Relaxed structures: PtSi

In PtSi, every Pt atom was replaced by Ru or Ir. Each began in the structure of PtSi, and the atoms and the lattice relaxed within its symmetry.

PtSi (Pnma), relaxed in LDA (Quantum ESPRESSO):
{"group": "Pnma", "cell": {"a": 5.539, "b": 3.59, "c": 5.879}, "sites": [["Pt", "4c", 0.0024, 0.25, 0.8079], ["Si", "4c", 0.1781, 0.75, 0.5847]]}

RuSi (Pnma), relaxed in PBEsol (VASP):
{"group": "Pnma", "cell": {"a": 5.739, "b": 2.933, "c": 6.315}, "sites": [["Ru", "4c", 0.0115, 0.75, 0.1959], ["Si", "4c", 0.1835, 0.75, 0.5522]]}

RuSi (Pnma), relaxed in LDA (Quantum ESPRESSO):
{"group": "Pnma", "cell": {"a": 5.702, "b": 2.92, "c": 6.272}, "sites": [["Ru", "4c", 0.0115, 0.75, 0.196], ["Si", "4c", 0.1838, 0.75, 0.5526]]}

RuSi (Pnma), relaxed in OFR2 (VASP):
{"group": "Pnma", "cell": {"a": 5.726, "b": 2.959, "c": 6.312}, "sites": [["Ru", "4c", 0.0113, 0.75, 0.196], ["Si", "4c", 0.1827, 0.75, 0.5532]]}

RuSi (Pnma), held on the lattice of PtSi, relaxed in PBEsol (VASP):
{"group": "Pnma", "cell": {"a": 5.573, "b": 3.609, "c": 5.923}, "sites": [["Ru", "4c", 0.0111, 0.75, 0.1952], ["Si", "4c", 0.1768, 0.75, 0.584]]}

RuSi (Pnma), held on the lattice of PtSi, relaxed in LDA (Quantum ESPRESSO):
{"group": "Pnma", "cell": {"a": 5.539, "b": 3.59, "c": 5.879}, "sites": [["Ru", "4c", 0.0106, 0.75, 0.1959], ["Si", "4c", 0.1788, 0.75, 0.5849]]}

RuSi (Pnma), held on the lattice of PtSi, relaxed in OFR2 (VASP):
{"group": "Pnma", "cell": {"a": 5.597, "b": 3.607, "c": 5.939}, "sites": [["Ru", "4c", 0.0084, 0.75, 0.1973], ["Si", "4c", 0.1793, 0.75, 0.5829]]}
